Relaxed structures: SrAg2AlSb

Films of SrAg2AlSb with (100) faces were cut to different thicknesses. Each has the bulk's composition, and bare surfaces. Indices refer to the conventional cell of the ordered crystal (I4mm). The in-plane lattice was held at the bulk's, and all atoms relaxed.

The (100) surface of SrAg2AlSb (I4mm), 4.4 Å film, relaxed in LDA (Quantum ESPRESSO):
10
Lattice="11.279 0 0 0 4.4326 0 0 0 15.2207" pbc="T T F"
Sb 10.15 2.216 5.96
Ag 8.583 0 6.442
Al 1.493 2.216 6.59
Sr 5.351 2.216 6.829
Ag 2.621 0 7.181
Ag 8.261 2.216 8.04
Sr 10.99 0 8.392
Al 7.133 0 8.63
Ag 2.943 2.216 8.779
Sb 4.51 0 9.261

The (100) surface of SrAg2AlSb (I4mm), 6.7 Å film, relaxed in LDA (Quantum ESPRESSO):
15
Lattice="11.279 0 0 0 4.4326 0 0 0 17.4414" pbc="T T F"
Sb 9.933 2.216 6.174
Al 1.276 2.216 6.518
Ag 8.518 0 6.644
Sr 5.94 2.216 6.63
Ag 2.45 0 6.905
Sb 4.524 0 8.721
Al 7.181 0 8.721
Sr 11.061 0 8.721
Ag 2.719 2.216 8.721
Ag 8.513 2.216 8.721
Ag 2.45 0 10.536
Ag 8.518 0 10.798
Sr 5.94 2.216 10.811
Al 1.276 2.216 10.923
Sb 9.933 2.216 11.268

The (100) surface of SrAg2AlSb (I4mm), 8.9 Å film, relaxed in LDA (Quantum ESPRESSO):
20
Lattice="11.279 0 0 0 4.4326 0 0 0 19.662" pbc="T T F"
Sb 9.819 2.216 6.301
Al 1.164 2.216 6.406
Ag 2.365 0 6.698
Sr 6.159 2.216 6.709
Ag 8.503 0 6.934
Ag 2.773 2.216 8.448
Sb 4.525 0 8.493
Sr 11.143 0 8.714
Al 7.136 0 9.024
Ag 8.447 2.216 8.963
Al 1.497 2.216 10.638
Ag 2.808 0 10.699
Sr 5.504 2.216 10.948
Ag 8.412 0 11.214
Sb 10.165 2.216 11.169
Ag 2.864 2.216 12.728
Sr 0.519 0 12.954
Ag 8.004 2.216 12.964
Al 6.804 0 13.256
Sb 4.179 0 13.361
